Relaxed structures: W2MoReS8

Biaxial strain was applied to W2MoReS8 in the (0001) plane. Positive strain is tensile. The atoms and the rest of the lattice relaxed, so that the only stress is the imposed one.

W2MoReS8 (P3m1), -0.8% biaxial strain in the (0001) plane, relaxed in PBE+D3(BJ) (GPAW):
{"group": "P3m1", "cell": {"a": 3.123, "c": 24.156}, "sites": [["Mo", "1a", 0, 0, 0.8736], ["Re", "1b", "1/3", "2/3", 0.6257], ["S", "1a", 0, 0, 0.0589], ["S", "1a", 0, 0, 0.1902], ["S", "1a", 0, 0, 0.5602], ["S", "1a", 0, 0, 0.6913], ["S", "1b", "1/3", "2/3", 0.3104], ["S", "1b", "1/3", "2/3", 0.4419], ["S", "1b", "1/3", "2/3", 0.8083], ["S", "1b", "1/3", "2/3", 0.9388], ["W", "1a", 0, 0, 0.3762], ["W", "1b", "1/3", "2/3", 0.1246]]}

W2MoReS8 (P3m1), -1.6% biaxial strain in the (0001) plane, relaxed in PBE+D3(BJ) (GPAW):
{"group": "P3m1", "cell": {"a": 3.098, "c": 24.274}, "sites": [["Mo", "1a", 0, 0, 0.8741], ["Re", "1b", "1/3", "2/3", 0.6257], ["S", "1a", 0, 0, 0.0588], ["S", "1a", 0, 0, 0.1903], ["S", "1a", 0, 0, 0.5597], ["S", "1a", 0, 0, 0.6919], ["S", "1b", "1/3", "2/3", 0.3098], ["S", "1b", "1/3", "2/3", 0.4414], ["S", "1b", "1/3", "2/3", 0.8088], ["S", "1b", "1/3", "2/3", 0.9394], ["W", "1a", 0, 0, 0.3756], ["W", "1b", "1/3", "2/3", 0.1246]]}

W2MoReS8 (P3m1), -2.4% biaxial strain in the (0001) plane, relaxed in PBE+D3(BJ) (GPAW):
{"group": "P3m1", "cell": {"a": 3.073, "c": 24.388}, "sites": [["Mo", "1a", 0, 0, 0.8746], ["Re", "1b", "1/3", "2/3", 0.6256], ["S", "1a", 0, 0, 0.0587], ["S", "1a", 0, 0, 0.1904], ["S", "1a", 0, 0, 0.5592], ["S", "1a", 0, 0, 0.6922], ["S", "1b", "1/3", "2/3", 0.3093], ["S", "1b", "1/3", "2/3", 0.4411], ["S", "1b", "1/3", "2/3", 0.8092], ["S", "1b", "1/3", "2/3", 0.9399], ["W", "1a", 0, 0, 0.3752], ["W", "1b", "1/3", "2/3", 0.1246]]}

W2MoReS8 (P3m1), -2.4% biaxial strain in the (0001) plane, other dimensions held, relaxed in PBE+D3(BJ) (GPAW):
{"group": "P3m1", "cell": {"a": 3.073, "c": 24.048}, "sites": [["Mo", "1a", 0, 0, 0.8745], ["Re", "1b", "1/3", "2/3", 0.6256], ["S", "1a", 0, 0, 0.0579], ["S", "1a", 0, 0, 0.1912], ["S", "1a", 0, 0, 0.5585], ["S", "1a", 0, 0, 0.6929], ["S", "1b", "1/3", "2/3", 0.3085], ["S", "1b", "1/3", "2/3", 0.442], ["S", "1b", "1/3", "2/3", 0.8083], ["S", "1b", "1/3", "2/3", 0.9407], ["W", "1a", 0, 0, 0.3753], ["W", "1b", "1/3", "2/3", 0.1246]]}
